Crystal record: Zn6S5O (Pm)

This crystal was modelled from ZnO (R3m) by replacing 83.3% of the O by S in an ordered pattern.

We optimised the atoms and lattice with plane-wave HSE06 in our DFT code, keeping the symmetry. For comparison we relaxed it with r2SCAN (our DFT code) and the machine-learned potential MACE-MPA-0.

Computing times, on virtual CPUs of a shared AMD EPYC server
Method | k-points | One run
HSE06 (our DFT code) | 5×3×2 | 2.3 min on 1 CPU
r2SCAN (our DFT code) | 7×4×3 | 82 s on 1 CPU
SCAN (VASP) | 7×4×3 | not given
DSH (our DFT code) | 4×3×2 | 2.5 min on 1 CPU
MACE-MPA-0 | n/a | under 1 s on 1 CPU
One run is the wall time to compute the 12-atom cell from scratch, at fixed geometry with those k-points, plus any analysis of its bands, orbitals and charges, which differs between methods. One run of DSH (our DFT code) leaves out the run for its permittivity. Semilocal runs correct the energies, forces and stresses of HSE06 (our DFT code) for a coarse k-mesh, and a single run's time leaves them out.

The formation energy's elemental references include the S8 molecule. The HSE06 k-mesh is coarse, which can put its gap about 0.05 eV off.

The crystal is monoclinic, Pm (No. 6), with a = 6.472 Å, b = 3.744 Å, c = 9.393 Å, β = 103.2°. Its sites are O 1b (0.586, 1/2, 0.252); S 1a (0.081, 0, 0.252), 1b (0.798, 1/2, 0.921), 1a (0.318, 0, 0.928), 1b (0.026, 1/2, 0.582), 1a (0.530, 0, 0.570); Zn 1a (0.000, 0, 0.999), 1b (0.510, 1/2, 0.033), 1b (0.720, 1/2, 0.668), 1a (0.229, 0, 0.667), 1a (0.465, 0, 0.314), 1b (0.907, 1/2, 0.324).

At 0 K, HSE06 finds no imaginary vibration at the zone centre. Its HSE06 energy of mixing from ZnO and ZnS in the R3m structure is +64 meV/atom.

Property | HSE06 | r2SCAN | MACE-MPA-0
Band gap (eV) | 2.14 | 1.43 | n/a
Formation energy (eV/atom) | −1.004 | −1.039 | −0.885
Volume per atom (Å³) | 18.47 | 18.13 | 18.71
Bulk modulus (GPa) | n/a | n/a | 71
Harmonic-mean electron mass (m_e) | n/a | 0.218 | n/a
Harmonic-mean hole mass (m_e) | n/a | 0.49 | n/a

In HSE06 the gap is direct in this ordered cell. LDA in the program GPAW disagrees on the band gap, giving 0.75 eV. The hybrid DSH in our DFT code disagrees on the band gap, giving 2.75 eV.